Relaxed structures: LaSb

In LaSb, every Sb atom was replaced by N, P, As or Bi. Each began in the structure of LaSb, and the atoms and the lattice relaxed within its symmetry.

LaSb (Fm-3m), relaxed in PBE (VASP):
{"group": "Fm-3m", "cell": {"a": 6.546}, "sites": [["La", "4a", 0, 0, 0], ["Sb", "4b", 0, 0, 0.5]]}

LaSb (Fm-3m), relaxed in r2SCAN+D4 (VASP):
{"group": "Fm-3m", "cell": {"a": 6.539}, "sites": [["La", "4a", 0, 0, 0], ["Sb", "4b", 0, 0, 0.5]]}

LaP (Fm-3m), relaxed in PBE (VASP):
{"group": "Fm-3m", "cell": {"a": 6.049}, "sites": [["La", "4a", 0, 0, 0], ["P", "4b", 0, 0, 0.5]]}

LaAs (Fm-3m), relaxed in PBE (VASP):
{"group": "Fm-3m", "cell": {"a": 6.193}, "sites": [["As", "4b", 0, 0, 0.5], ["La", "4a", 0, 0, 0]]}

LaBi (Fm-3m), relaxed in PBE (VASP):
{"group": "Fm-3m", "cell": {"a": 6.656}, "sites": [["Bi", "4b", 0, 0, 0.5], ["La", "4a", 0, 0, 0]]}

LaBi (Fm-3m), relaxed in r2SCAN+D4 (VASP):
{"group": "Fm-3m", "cell": {"a": 6.64}, "sites": [["Bi", "4b", 0, 0, 0.5], ["La", "4a", 0, 0, 0]]}

LaBi (Fm-3m), held on the lattice of LaSb, relaxed in PBE (VASP):
{"group": "Fm-3m", "cell": {"a": 6.546}, "sites": [["Bi", "4b", 0, 0, 0.5], ["La", "4a", 0, 0, 0]]}
